Relaxed structures: VPt

In VPt, every V atom was replaced by Nb, Ta or W. Each began in the structure of VPt, and the atoms and the lattice relaxed within its symmetry.

VPt (Pmma), relaxed in LDA (GPAW):
{"group": "Pmma", "cell": {"a": 4.319, "b": 2.648, "c": 4.716}, "sites": [["Pt", "2f", 0.25, 0.5, 0.3209], ["V", "2e", 0.25, 0, 0.8309]]}

VPt (Pmma), relaxed in LAK (VASP):
{"group": "Pmma", "cell": {"a": 4.43, "b": 2.708, "c": 4.819}, "sites": [["Pt", "2f", 0.25, 0.5, 0.318], ["V", "2e", 0.25, 0, 0.8278]]}

NbPt (Pmma), relaxed in LDA (GPAW):
{"group": "Pmma", "cell": {"a": 4.555, "b": 2.753, "c": 4.958}, "sites": [["Nb", "2e", 0.25, 0, 0.8224], ["Pt", "2f", 0.25, 0.5, 0.3272]]}

TaPt (Pmma), relaxed in LDA (GPAW):
{"group": "Pmma", "cell": {"a": 4.578, "b": 2.756, "c": 4.947}, "sites": [["Pt", "2f", 0.25, 0.5, 0.3249], ["Ta", "2e", 0.25, 0, 0.8202]]}

TaPt (Pmma), relaxed in TM (VASP):
{"group": "Pmma", "cell": {"a": 4.623, "b": 2.782, "c": 4.985}, "sites": [["Pt", "2f", 0.25, 0.5, 0.325], ["Ta", "2e", 0.25, 0, 0.8194]]}

WPt (Pmma), relaxed in LDA (GPAW):
{"group": "Pmma", "cell": {"a": 4.44, "b": 2.715, "c": 4.892}, "sites": [["Pt", "2f", 0.25, 0.5, 0.336], ["W", "2e", 0.25, 0, 0.8355]]}

WPt (Pmma), relaxed in TM (VASP):
{"group": "Pmma", "cell": {"a": 4.482, "b": 2.738, "c": 4.938}, "sites": [["Pt", "2f", 0.25, 0.5, 0.3373], ["W", "2e", 0.25, 0, 0.8357]]}

WPt (Pmma), held on the lattice of VPt, relaxed in r2SCAN (VASP):
{"group": "Pmma", "cell": {"a": 4.383, "b": 2.683, "c": 4.779}, "sites": [["Pt", "2f", 0.25, 0.5, 0.337], ["W", "2e", 0.25, 0, 0.8357]]}

WPt (Pmma), held on the lattice of VPt, relaxed in PBEsol (VASP):
{"group": "Pmma", "cell": {"a": 4.353, "b": 2.668, "c": 4.744}, "sites": [["Pt", "2f", 0.25, 0.5, 0.3362], ["W", "2e", 0.25, 0, 0.8345]]}

WPt (Pmma), held on the lattice of VPt, relaxed in LDA (GPAW):
{"group": "Pmma", "cell": {"a": 4.319, "b": 2.648, "c": 4.716}, "sites": [["Pt", "2f", 0.25, 0.5, 0.3361], ["W", "2e", 0.25, 0, 0.8347]]}

WPt (Pmma), held on the lattice of VPt, relaxed in TM (VASP):
{"group": "Pmma", "cell": {"a": 4.377, "b": 2.673, "c": 4.758}, "sites": [["Pt", "2f", 0.25, 0.5, 0.3371], ["W", "2e", 0.25, 0, 0.8348]]}
